Trigonal LaAu2PdGa2 from first principles

LaAu2PdGa2 was derived from LaAu2AgGa2 (P-3m1) by replacing Ag by Pd.

GPAW relaxed the cell in PBEsol, with GPAW's PBE PAW data sets, plane waves to 550 eV, Gaussian smearing of 0.1 eV. A copy was also relaxed with the machine-learned potential PET-OMat-S and r2SCAN (GPAW).

Computing times, on virtual CPUs of a shared Intel Xeon server
Method | k-points | One run
PBEsol (GPAW) | 10×10×6 | 2.8 min on 2 CPUs
r2SCAN (GPAW) | 10×10×6 | 3.5 min on 6 CPUs
PET-OMat-S | n/a | under 1 s on 1 CPU
One run is the wall time to compute the 6-atom cell from scratch, at fixed geometry with those k-points, plus any analysis of its bands, orbitals and charges, which differs between methods.

The density of states is a broadened average over interpolated bands, and can be 20% or more from the value at the Fermi level itself.

The crystal is trigonal (P-3m1). Its primitive cell in extended XYZ format, in Å:
6
Lattice="4.3991 0 0 -2.1996 3.8098 0 0 0 6.9612" pbc="T T T"
Ga 0 2.54 4.624
Ga 2.2 1.27 2.338
Pd 0 0 3.481
La 0 0 0
Au 0 2.54 1.902
Au 2.2 1.27 5.059

Property | Method and value
Formation energy (eV/atom) | PBEsol gives −0.681, PET-OMat-S gives −0.655, r2SCAN gives −0.715
Volume per atom (Å³) | PBEsol gives 19.44, PET-OMat-S gives 20.18, r2SCAN gives 19.96
Bulk modulus (GPa) | PET-OMat-S gives 89
Density of states at E_F (states/eV per atom) | PBEsol gives 0.41, r2SCAN gives 0.36

It has no band gap in PBEsol.

At 0 K, PET-OMat-S finds no imaginary vibration in a supercell of 48 atoms.